Relaxed structures: CoMn

Films of CoMn with (10-10) faces were cut to different thicknesses. Each has the bulk's composition, and bare surfaces. Indices refer to the conventional cell of the ordered crystal (R-3m). On the cubic axes of the simpler crystal in which Mn and Co aren't told apart, (10-10) is of the type {211}. The in-plane lattice was held at the bulk's, and all atoms relaxed.

CoMn (R-3m), relaxed in PBEsol (GPAW) (doubtful):
{"group": "R-3m", "cell": {"a": 2.422, "c": 11.997}, "sites": [["Co", "3a", 0, 0, 0], ["Mn", "3b", 0, 0, 0.5]]}

The (10-10) surface of CoMn (R-3m), 3.5 Å film, relaxed in PBEsol (GPAW) (doubtful):
10
Lattice="11.9966 0 0 0 2.4225 0 0 0 15.7884" pbc="T T F"
Co 4.106 1.211 6.677
Mn 10.073 1.211 6.662
Co 8.077 0 7.124
Mn 2.123 0 7.251
Co 0 1.211 7.894
Mn 5.998 1.211 7.894
Mn 9.874 0 8.537
Co 3.919 0 8.664
Mn 1.924 1.211 9.126
Co 7.891 1.211 9.111

The (10-10) surface of CoMn (R-3m), 4.2 Å film, relaxed in PBEsol (GPAW) (doubtful):
12
Lattice="11.9966 0 0 0 2.4225 0 0 0 16.4854" pbc="T T F"
Co 4.117 1.211 6.849
Mn 10.107 1.211 6.874
Co 8.088 0 7.228
Mn 2.101 0 7.292
Co 0.11 1.211 7.601
Mn 6.114 1.211 7.678
Mn 9.882 0 8.807
Co 3.889 0 8.884
Mn 1.898 1.211 9.193
Co 7.907 1.211 9.257
Mn 5.889 0 9.612
Co 11.878 0 9.637

The (10-10) surface of CoMn (R-3m), 4.9 Å film, relaxed in PBEsol (GPAW) (doubtful):
14
Lattice="11.9966 0 0 0 2.4225 0 0 0 17.1825" pbc="T T F"
Co 3.876 1.211 6.596
Mn 9.944 1.211 6.635
Co 7.993 0 7.312
Mn 1.991 0 7.416
Mn 5.972 1.211 7.789
Co 11.974 1.211 7.761
Co 3.999 0 8.591
Mn 9.997 0 8.591
Mn 2.026 1.211 9.394
Co 8.02 1.211 9.421
Mn 6.007 0 9.766
Co 0.005 0 9.87
Mn 10.05 1.211 10.548
Co 4.122 1.211 10.586

The (10-10) surface of CoMn (R-3m), 5.6 Å film, relaxed in PBEsol (GPAW) (doubtful):
16
Lattice="11.9966 0 0 0 2.4225 0 0 0 17.8796" pbc="T T F"
Co 3.942 1.211 6.596
Mn 9.99 1.211 6.622
Co 8.01 0 7.232
Mn 2.04 0 7.287
Mn 6.001 1.211 7.903
Co 11.992 1.211 7.873
Co 4.009 0 8.587
Mn 9.992 0 8.558
Mn 2.004 1.211 9.322
Co 7.988 1.211 9.293
Co 0.005 0 10.006
Mn 5.995 0 9.977
Co 3.987 1.211 10.648
Mn 9.957 1.211 10.593
Mn 2.007 0 11.257
Co 8.054 0 11.283
